CsNaAg2Te2 (P-3m1)

This crystal was modelled from CsKAg2Te2 (P-3m1) by replacing K by Na.

We optimised the atoms and lattice with plane-wave HSE06 in VASP, keeping the symmetry. For comparison we relaxed it with r2SCAN (VASP), the machine-learned potential SevenNet-0+D3(BJ) and MS-PBEl (VASP).

Computing times, on virtual CPUs of a shared Intel Xeon server
Method | k-points | One run
HSE06 (VASP) | 5×5×2 | 5.3 min on 6 CPUs
r2SCAN (VASP) | 6×6×2 | 1.7 min on 1 CPU
MS-PBEl (VASP) | 6×6×2 | 91 s on 1 CPU
r2SCAN+D3(BJ) (VASP) | 6×6×2 | 2 min on 1 CPU
DD-r2SCANH (VASP) | 3×3×1 | 82 s on 1 CPU
SevenNet-0+D3(BJ) | n/a | under 1 s on 1 CPU
One run is the wall time to compute the 6-atom cell from scratch, at fixed geometry with those k-points, plus any analysis of its bands, orbitals and charges, which differs between methods. One run of DD-r2SCANH (VASP) leaves out the run for its permittivity. Semilocal runs correct the energies, forces and stresses of HSE06 (VASP) for a coarse k-mesh, and a single run's time leaves them out.

Spin-orbit coupling is left out of the properties listed below, though the crystal holds Te. MS-PBEl is a meta-GGA “made simple”, meant for molecules on metals. MS-PBEl typically makes a semiconductor's gap 0.7 eV too narrow. The HSE06 k-mesh is coarse, which can put its gap about 0.05 eV off.

data_CsNaAg2Te2
_symmetry_space_group_name_H-M 'P-3m1'
_symmetry_Int_Tables_number 164
_cell_length_a 4.831
_cell_length_b 4.831
_cell_length_c 9.39
_cell_angle_alpha 90
_cell_angle_beta 90
_cell_angle_gamma 120
loop_
_atom_site_label
_atom_site_fract_x
_atom_site_fract_y
_atom_site_fract_z
Na1 0 0 0.5
Ag1 0.3333 0.6667 0.3285
Te1 0.6667 0.3333 0.2926
Cs1 0 0 0

Property | Method and value
Band gap (eV) | HSE06 gives 1.35, r2SCAN gives 1.00, MS-PBEl gives 0.60
Formation energy (eV/atom) | HSE06 gives −0.730, r2SCAN gives −0.724, SevenNet-0+D3(BJ) gives −0.597, MS-PBEl gives −0.634
Volume per atom (Å³) | HSE06 gives 31.63, r2SCAN gives 31.28, SevenNet-0+D3(BJ) gives 29.95, MS-PBEl gives 32.61
Bulk modulus (GPa) | SevenNet-0+D3(BJ) gives 25
Harmonic-mean electron mass (m_e) | r2SCAN gives 0.120, MS-PBEl gives 0.080
Harmonic-mean hole mass (m_e) | r2SCAN gives 0.21, MS-PBEl gives 0.14

In HSE06 the gap is direct; the valence edge is mainly Te p.

At 0 K, PBEsol in the program VASP finds no imaginary vibration at the zone centre, though SevenNet-0+D3(BJ) finds a vibration that is very soft or unstable.